Relaxed structures: W2GeSi3

Hydrostatic pressure was applied to W2GeSi3. The atoms and the lattice relaxed at each pressure.

W2GeSi3 (Imma), at 1.5 GPa, relaxed in PBE (VASP):
{"group": "Imma", "cell": {"a": 4.596, "b": 9.205, "c": 7.95}, "sites": [["Ge", "4e", 0, 0.25, 0.3355], ["Si", "4e", 0, 0.25, 0.6676], ["Si", "8h", 0, 0.0031, 0.8363], ["W", "4b", 0, 0, 0.5], ["W", "4e", 0, 0.25, 0.9942]]}

W2GeSi3 (Imma), at 3 GPa, relaxed in PBE (VASP):
{"group": "Imma", "cell": {"a": 4.585, "b": 9.182, "c": 7.934}, "sites": [["Ge", "4e", 0, 0.25, 0.3354], ["Si", "4e", 0, 0.25, 0.6677], ["Si", "8h", 0, 0.003, 0.8362], ["W", "4b", 0, 0, 0.5], ["W", "4e", 0, 0.25, 0.9943]]}

W2GeSi3 (Imma), at 6 GPa, relaxed in PBE (VASP):
{"group": "Imma", "cell": {"a": 4.563, "b": 9.138, "c": 7.903}, "sites": [["Ge", "4e", 0, 0.25, 0.3351], ["Si", "4e", 0, 0.25, 0.6679], ["Si", "8h", 0, 0.003, 0.8359], ["W", "4b", 0, 0, 0.5], ["W", "4e", 0, 0.25, 0.9944]]}
